VCrP (P-62m)

This crystal was built from TaCrP (P-62m) by replacing Ta by Ti, then replacing Ti by V.

Structure relaxed by r2SCAN in our DFT code. Also run on that structure: the hybrid HSE06 (our DFT code) and RPA@r2SCAN (VASP). Relaxed separately: PBEsol (our DFT code).

Computing times, on virtual CPUs of a shared Intel Xeon server
Method | k-points | One run
r2SCAN (our DFT code) | 6×6×10 | 70 s on 1 CPU
r2SCAN (VASP) | 6×6×10 | not given
PBEsol (our DFT code) | 6×6×10 | 51 s on 1 CPU
TM (VASP) | 6×6×10 | not given
r2SCAN (our DFT code, second run) | 6×6×10 | 73 s on 1 CPU
HSE06 (our DFT code) | 6×6×10 | 97 s on 6 CPUs
HSE06 (VASP) | 6×6×10 | not given
RPA@r2SCAN (VASP) | n/a | not given
PBEsol+DMFT (w2dynamics) | 14×8×8 | not given
One run is the wall time to compute the 9-atom cell from scratch, at fixed geometry with those k-points, plus any analysis of its bands, orbitals and charges, which differs between methods. HSE06 (VASP) takes its exact exchange from every second k-point along each axis. The RPA's time for a cell covers about twenty starts of its program, on the primitive cell and several k-meshes, which count as one run. DMFT's k-points and times are for primitive cells, which can have fewer atoms, and one run covers its bands and all the iterations of its loop.

The properties listed below are for a state with no moment on Cr. The formation energy's elemental references include orthorhombic P. The RPA's numerical error is about 5 meV per atom in a crystal with a clear gap and 15 in one without, or at times three times that, so it doesn't resolve smaller differences. Its formation energies count from magnetic elements whose own energies can be 0.1 to 0.2 eV per atom off. HSE06 tends to make a metal's bands too wide and its moments too large, so a GGA is often nearer to measurement. The density of states is a broadened average over interpolated bands, and can be 20% or more from the value at the Fermi level itself.

The crystal is hexagonal (P-62m). Its primitive cell in extended XYZ format, in Å:
9
Lattice="-3.1194 -5.403 0 6.2388 0 0 0 0 3.1465" pbc="T T T"
P 0 0 0
P 3.119 -1.801 1.573
P 0 -3.602 1.573
Cr -2.319 -4.016 1.573
Cr 0.801 -1.387 1.573
Cr 4.638 0 1.573
V -1.255 -2.173 0
V 1.865 -3.23 0
V 2.51 0 0

Formation energy (eV/atom): r2SCAN gives −0.636, PBEsol gives −0.759, RPA@r2SCAN gives −0.678
Volume per atom (Å³): r2SCAN gives 11.78, PBEsol gives 11.61
Density of states at E_F (states/eV per atom): r2SCAN gives 0.84, HSE06 gives 0.48, PBEsol gives 0.93

It has no band gap in r2SCAN, and the states at the Fermi level are mainly V d and Cr d. It has none in HSE06 either. Dynamical mean-field theory (PBEsol+DMFT in w2dynamics; U = 4.5 eV and J = 0.7 eV on Cr d; U = 4.9 eV and J = 0.64 eV on V d; a static U of 2 eV on P p) describes the paramagnet at 600 K. Such results depend on U and J, and some true Mott insulators stay metals. The paramagnet is a Fermi liquid. It has a mass enhancement of 1.3 and no large unscreened d moment.

At 0 K, the machine-learned potential MACE-MPA-0 finds no imaginary vibration in a supercell of 18 atoms.